Cubic HfNi2Sb from first principles

HfNi2Sb was built from ZrNi2Sb (Fm-3m) by replacing Zr by Hf.

We optimised the atoms and lattice with plane-wave PBEsol in Quantum ESPRESSO, keeping the symmetry. We then ran r2SCAN (VASP) on the result. For comparison we relaxed it with the machine-learned potential SevenNet-0 and LDA (VASP).

Computing times, on virtual CPUs of a shared Intel Xeon server
Method | k-points | One run
PBEsol (Quantum ESPRESSO) | 10×10×10 | 2.3 min on 2 CPUs
LDA (VASP) | 10×10×10 | not given
r2SCAN (VASP) | 10×10×10 | not given
SevenNet-0 | n/a | 1 s on 1 CPU
One run is the wall time to compute the 4-atom cell from scratch, at fixed geometry with those k-points, plus any analysis of its bands, orbitals and charges, which differs between methods.

The properties listed below are for a state with no moment on Ni. The Fermi velocity is from interpolated bands, which at times puts it 10 to 20% too low. The density of states is a broadened average over interpolated bands, and can be 20% or more from the value at the Fermi level itself.

Property | PBEsol | SevenNet-0 | r2SCAN | LDA
Formation energy (eV/atom) | −0.417 | −0.396 | n/a | −0.456
Volume per atom (Å³) | 15.01 | 15.45 | n/a | 14.56
Density of states at E_F (states/eV per atom) | 0.35 | n/a | 0.32 | 0.34
Mean Fermi velocity (10⁵ m/s) | 6.4 | n/a | 7.0 | 6.6

It has no band gap in PBEsol, and the states at the Fermi level are mainly Ni d and Hf d.

At 0 K, SevenNet-0 finds it unstable against strain.

The crystal is cubic (Fm-3m). Its primitive cell in JSON:
{"lattice_angstrom": [[0.0, 3.1082, 3.1082], [3.1082, 0.0, 3.1082], [3.1082, 3.1082, 0.0]], "species": ["Ni", "Ni", "Hf", "Sb"], "fractional": [[0.25, 0.25, 0.25], [0.75, 0.75, 0.75], [0.5, 0.5, 0.5], [0.0, 0.0, 0.0]]}